Relaxed structures: TiTaMo4

One point defect at a time was put into TiTaMo4: Ti vacancy; Ta-on-Ti antisite; Mo vacancy (site 2 of 2). The perfect cell has 36 atoms. Its lattice was held, and the atoms relaxed.

A neutral Ti vacancy in TiTaMo4 (Cmmm), 36-atom cell, relaxed in r2SCAN:
{"group": "Immm", "cell": {"a": 8.934, "b": 9.612, "c": 13.407}, "sites": [["Mo", "4g", 0, 0.3259, 0], ["Mo", "4h", 0, 0.1737, 0.5], ["Mo", "8l", 0, 0.1725, 0.1653], ["Mo", "8l", 0, 0.3274, 0.3345], ["Mo", "8n", 0.2457, 0.1693, 0], ["Mo", "16o", 0.2493, 0.3278, 0.1666], ["Ta", "4f", 0.2488, 0, 0.5], ["Ta", "8m", 0.2499, 0, 0.1675], ["Ti", "2b", 0, 0.5, 0.5], ["Ti", "4i", 0, 0, 0.3321], ["Ti", "4j", 0, 0.5, 0.167]]}

A neutral Ti vacancy in TiTaMo4 (Cmmm), 36-atom cell, relaxed in PBEsol:
{"group": "Immm", "cell": {"a": 8.877, "b": 9.527, "c": 13.322}, "sites": [["Mo", "4g", 0, 0.3268, 0], ["Mo", "4h", 0, 0.1732, 0.5], ["Mo", "8l", 0, 0.1717, 0.1653], ["Mo", "8l", 0, 0.328, 0.3344], ["Mo", "8n", 0.2461, 0.1691, 0], ["Mo", "16o", 0.2494, 0.3285, 0.1667], ["Ta", "4f", 0.2489, 0, 0.5], ["Ta", "8m", 0.2497, 0, 0.1671], ["Ti", "2b", 0, 0.5, 0.5], ["Ti", "4i", 0, 0, 0.3321], ["Ti", "4j", 0, 0.5, 0.1669]]}

A neutral Ta-on-Ti antisite in TiTaMo4 (Cmmm), 36-atom cell, relaxed in r2SCAN:
{"group": "Immm", "cell": {"a": 8.934, "b": 9.612, "c": 13.407}, "sites": [["Mo", "4g", 0, 0.3283, 0], ["Mo", "4h", 0, 0.1724, 0.5], ["Mo", "8l", 0, 0.1726, 0.1669], ["Mo", "8l", 0, 0.3273, 0.3334], ["Mo", "8n", 0.2496, 0.3285, 0.5], ["Mo", "16o", 0.2498, 0.1714, 0.3333], ["Ta", "2a", 0, 0, 0], ["Ta", "4f", 0.2499, 0, 0.5], ["Ta", "8m", 0.249, 0.5, 0.3325], ["Ti", "2b", 0, 0.5, 0.5], ["Ti", "4i", 0, 0, 0.3337], ["Ti", "4j", 0, 0.5, 0.1664]]}

A neutral Ta-on-Ti antisite in TiTaMo4 (Cmmm), 36-atom cell, relaxed in PBEsol:
{"group": "Immm", "cell": {"a": 8.877, "b": 9.527, "c": 13.322}, "sites": [["Mo", "4g", 0, 0.3291, 0], ["Mo", "4h", 0, 0.1717, 0.5], ["Mo", "8l", 0, 0.1721, 0.167], ["Mo", "8l", 0, 0.328, 0.3334], ["Mo", "8n", 0.2494, 0.3291, 0.5], ["Mo", "16o", 0.2498, 0.1707, 0.3333], ["Ta", "2a", 0, 0, 0], ["Ta", "4f", 0.2499, 0, 0.5], ["Ta", "8m", 0.249, 0.5, 0.3325], ["Ti", "2b", 0, 0.5, 0.5], ["Ti", "4i", 0, 0, 0.3337], ["Ti", "4j", 0, 0.5, 0.1664]]}

A neutral Mo vacancy (site 2 of 2) in TiTaMo4 (Cmmm), 36-atom cell, relaxed in r2SCAN:
{"group": "Imm2", "cell": {"a": 8.934, "b": 13.407, "c": 9.612}, "sites": [["Mo", "2a", 0, 0, 0.0788], ["Mo", "2a", 0, 0, 0.4218], ["Mo", "2b", 0, 0.5, 0.9264], ["Mo", "4c", 0.2469, 0.5, 0.4259], ["Mo", "4c", 0.2494, 0, 0.5781], ["Mo", "4d", 0, 0.1665, 0.9204], ["Mo", "4d", 0, 0.1677, 0.5789], ["Mo", "4d", 0, 0.3326, 0.0792], ["Mo", "4d", 0, 0.3352, 0.4244], ["Mo", "8e", 0.2495, 0.3339, 0.9213], ["Mo", "8e", 0.2496, 0.1667, 0.0763], ["Ta", "2a", 0, 0, 0.7496], ["Ta", "2b", 0, 0.5, 0.2516], ["Ta", "4d", 0, 0.1654, 0.2501], ["Ta", "4d", 0, 0.3371, 0.7465], ["Ti", "4c", 0.2456, 0.5, 0.7465], ["Ti", "8e", 0.2499, 0.1667, 0.7505]]}

A neutral Mo vacancy (site 2 of 2) in TiTaMo4 (Cmmm), 36-atom cell, relaxed in PBEsol:
{"group": "Imm2", "cell": {"a": 8.877, "b": 13.322, "c": 9.527}, "sites": [["Mo", "2a", 0, 0, 0.0796], ["Mo", "2a", 0, 0, 0.4212], ["Mo", "2b", 0, 0.5, 0.9259], ["Mo", "4c", 0.2474, 0.5, 0.425], ["Mo", "4c", 0.2494, 0, 0.579], ["Mo", "4d", 0, 0.1667, 0.9198], ["Mo", "4d", 0, 0.1678, 0.5797], ["Mo", "4d", 0, 0.3329, 0.08], ["Mo", "4d", 0, 0.3352, 0.4234], ["Mo", "8e", 0.2494, 0.1668, 0.0767], ["Mo", "8e", 0.2494, 0.334, 0.9207], ["Ta", "2a", 0, 0, 0.7503], ["Ta", "2b", 0, 0.5, 0.2524], ["Ta", "4d", 0, 0.1656, 0.2503], ["Ta", "4d", 0, 0.3376, 0.7461], ["Ti", "4c", 0.2457, 0.5, 0.7465], ["Ti", "8e", 0.2498, 0.1668, 0.7505]]}
